Crystal record: Rb2Sn4Cl5Br5 (Cm)

Rb2Sn4Cl5Br5 was built from Cs2Sn4Cl5Br5 (Cm; itself made from CsSn2Cl5 by substitution) by replacing Cs by Rb.

Method
PBE: plane-wave DFT (GPAW), gave the structure
HSE06@PBE: hybrid DFT (GPAW), at the PBE geometry

Computing times, on virtual CPUs of a shared server
Method | k-points | One run
PBE (GPAW) | 3×3×4 | 3.7 min on 6 CPUs
HSE06@PBE (GPAW) | 2×2×2 | 3 min on 6 CPUs
One run is the wall time to compute the 16-atom cell from scratch, at fixed geometry with those k-points, plus any analysis of its bands, orbitals and charges, which differs between methods.

The formation energy's elemental references include the Br2 molecule.

Structure
data_Rb2Sn4Cl5Br5
_symmetry_space_group_name_H-M 'Cm'
_symmetry_Int_Tables_number 8
_cell_length_a 11.908
_cell_length_b 15.116
_cell_length_c 8.419
_cell_angle_alpha 90
_cell_angle_beta 134.96
_cell_angle_gamma 90
loop_
_atom_site_label
_atom_site_fract_x
_atom_site_fract_y
_atom_site_fract_z
Cl1 0.1695 0.1244 0.8348
Cl2 0.1612 0.3763 0.484
Cl3 0.4824 0 0.9853
Br1 0.3293 0.3678 0.1742
Br2 0.341 0.1325 0.5051
Br3 0.9891 0 0.9872
Sn1 0.3355 0 0.138
Sn2 0.1954 0 0.5316
Sn3 0.829 0 0.5153
Sn4 0.6841 0 0.8565
Rb1 0.4913 0.25 0.995

Stability
At 0 K, local-orbital PBEsol in the program SIESTA finds no imaginary vibration at the zone centre.

Properties
Property | Method and value
Band gap (eV) | PBE gives 2.81, HSE06@PBE gives 3.68
Formation energy (eV/atom) | PBE gives −1.230
Volume per atom (Å³) | PBE gives 33.51

In PBE the gap is indirect; the valence edge is mainly Br p and Sn s; the conduction edge is mainly Sn p. LDA in the program VASP disagrees on the volume per atom, giving 27.28 Å³. Local-orbital PBEsol in the program SIESTA disagrees on the volume per atom, giving 29.21 Å³. mBJ in the program VASP has no result, as it failed a test of convergence.